Relaxed structures: GeO2

Films of GeO2 with (110) faces were cut to different thicknesses. Each has the bulk's composition, and bare surfaces. The in-plane lattice was held at the bulk's, and all atoms relaxed.

The (110) surface of GeO2 (P42/mnm), 6.3 Å film, relaxed in PBEsol:
12
Lattice="2.8842 0 0 0 6.2622 0 0 0 18.5569" pbc="T T F"
O 0 0 6.346
Ge 1.442 0 7.407
O 1.442 1.963 7.59
O 1.442 4.299 7.59
Ge 0 3.131 7.962
O 0 0 8.806
O 0 3.131 9.75
Ge 0 0 10.595
O 1.442 1.168 10.967
O 1.442 5.094 10.967
Ge 1.442 3.131 11.15
O 0 3.131 12.211

The (110) surface of GeO2 (P42/mnm), 9.4 Å film, relaxed in PBEsol:
18
Lattice="2.8842 0 0 0 6.2622 0 0 0 21.688" pbc="T T F"
O 0 0 6.484
Ge 1.442 0 7.568
O 1.442 1.972 7.55
O 1.442 4.291 7.55
Ge 0 3.131 7.818
O 0 0 8.938
O 0 3.131 9.634
Ge 0 0 10.844
O 1.442 1.25 10.844
Ge 1.442 3.131 10.844
O 1.442 5.013 10.844
O 0 3.131 12.054
O 0 0 12.75
Ge 0 3.131 13.87
Ge 1.442 0 14.12
O 1.442 1.972 14.138
O 1.442 4.291 14.138
O 0 0 15.204

The (110) surface of GeO2 (P42/mnm), 15.7 Å film, relaxed in PBEsol:
30
Lattice="2.8842 0 0 0 6.2622 0 0 0 27.9502" pbc="T T F"
O 0 0 6.444
Ge 1.442 0 7.524
O 1.442 1.971 7.557
O 1.442 4.292 7.557
Ge 0 3.131 7.846
O 0 0 8.898
O 0 3.131 9.657
Ge 0 0 10.775
O 1.442 1.23 10.842
O 1.442 5.032 10.842
Ge 1.442 3.131 10.899
O 0 3.131 12.07
O 0 0 12.75
Ge 1.442 0 13.975
O 1.442 1.925 13.975
Ge 0 3.131 13.975
O 1.442 4.337 13.975
O 0 0 15.201
O 0 3.131 15.88
O 1.442 1.23 17.108
Ge 1.442 3.131 17.051
O 1.442 5.032 17.108
Ge 0 0 17.176
O 0 3.131 18.293
O 0 0 19.053
Ge 0 3.131 20.104
Ge 1.442 0 20.427
O 1.442 1.971 20.394
O 1.442 4.292 20.394
O 0 0 21.506
